Relaxed structures: SnSi3O8

In SnSi3O8, every Si atom was replaced by Ti or Hf. Each began in the structure of SnSi3O8, and the atoms and the lattice relaxed within its symmetry.

SnTi3O8 (P3m1), unstable to distortion according to a learned potential, relaxed in LDA (VASP):
{"group": "P3m1", "cell": {"a": 5.955, "c": 9.721}, "sites": [["O", "1b", "1/3", "2/3", 0.2374], ["O", "1c", "2/3", "1/3", 0.756], ["O", "3d", 0.0005, 0.5002, 0.9964], ["O", "3d", 0.5056, 0.0112, 0.5063], ["Sn", "1b", "1/3", "2/3", 0.4345], ["Ti", "1b", "1/3", "2/3", 0.0538], ["Ti", "1c", "2/3", "1/3", 0.5703], ["Ti", "1c", "2/3", "1/3", 0.9396]]}

SnHf3O8 (P3m1), relaxed in LDA (VASP):
{"group": "P3m1", "cell": {"a": 6.271, "c": 10.23}, "sites": [["Hf", "1b", "1/3", "2/3", 0.0636], ["Hf", "1c", "2/3", "1/3", 0.561], ["Hf", "1c", "2/3", "1/3", 0.9369], ["O", "1b", "1/3", "2/3", 0.2507], ["O", "1c", "2/3", "1/3", 0.7488], ["O", "3d", 0.0004, 0.5002, 0.9997], ["O", "3d", 0.5, 0, 0.5006], ["Sn", "1b", "1/3", "2/3", 0.4383]]}
